Computed properties of Sr3Li2Fe2O5Se2 (I4/mmm)

Sr3Li2Fe2O5Se2 was built from Sr3Cu2Fe2O5Se2 (I4/mmm) by replacing Cu by Li.

PBEsol: plane-wave DFT (Quantum ESPRESSO), gave the structure
r2SCAN+SOC: meta-GGA DFT (VASP), at the PBEsol geometry
PBEsol+U: plane-wave DFT (VASP; U = 4 eV on Fe d, U = 4 eV on Cu d), at the PBEsol geometry

Computing times, on virtual CPUs of a shared Intel Xeon server
Method | k-points | One run
PBEsol (Quantum ESPRESSO) | 8×8×8 | 5.2 min on 16 CPUs
PBEsol+U (VASP) | 8×8×8 | not given
r2SCAN (VASP) | 8×8×8 | not given
r2SCAN+SOC (VASP) | 8×8×8 | not given
TASK (VASP) | 8×8×8 | not given
HSE06 (VASP) | 4×4×4 | not given
One run is the wall time to compute the 14-atom cell from scratch, at fixed geometry with those k-points, plus any analysis of its bands, orbitals and charges, which differs between methods.

The density of states is a broadened average over interpolated bands, and can be 20% or more from the value at the Fermi level itself. The spins were started parallel, and another order may lie lower.

{"space_group": "I4/mmm (No. 139)", "abc_angstrom": [3.901, 3.901, 27.149], "angles": [90, 90, 90], "sites": [["O", "2b", 0, 0, 0.5], ["O", "8g", 0, 0.5, 0.0758], ["Fe", "4e", 0, 0, 0.4305], ["Li", "4d", 0, 0.5, 0.25], ["Se", "4e", 0, 0, 0.308], ["Sr", "2a", 0, 0, 0], ["Sr", "4e", 0, 0, 0.1338]]}

At 0 K, the machine-learned potential PET-OMat-S finds no imaginary vibration in a supercell of 56 atoms.

Method | Formation energy (eV/atom) | Spin moment per atom (μB) | Volume per atom (Å³) | Density of states within 0.4 eV of E_F (states/eV per atom)
PBEsol | −1.923 | 0.56 | 14.75 | 0.27
r2SCAN+SOC | n/a | 0.67 | n/a | 0.15
PBEsol+U | n/a | 0.71 | n/a | n/a

It has no band gap in PBEsol, and the states at the Fermi level are mainly Fe d and O p. The machine-learned potential PET-OMat-S disagrees on the volume per atom, giving 15.92 Å³. PBEsol+DMFT in the program w2dynamics has no result, as its moments came out too far above those with which the cell was relaxed.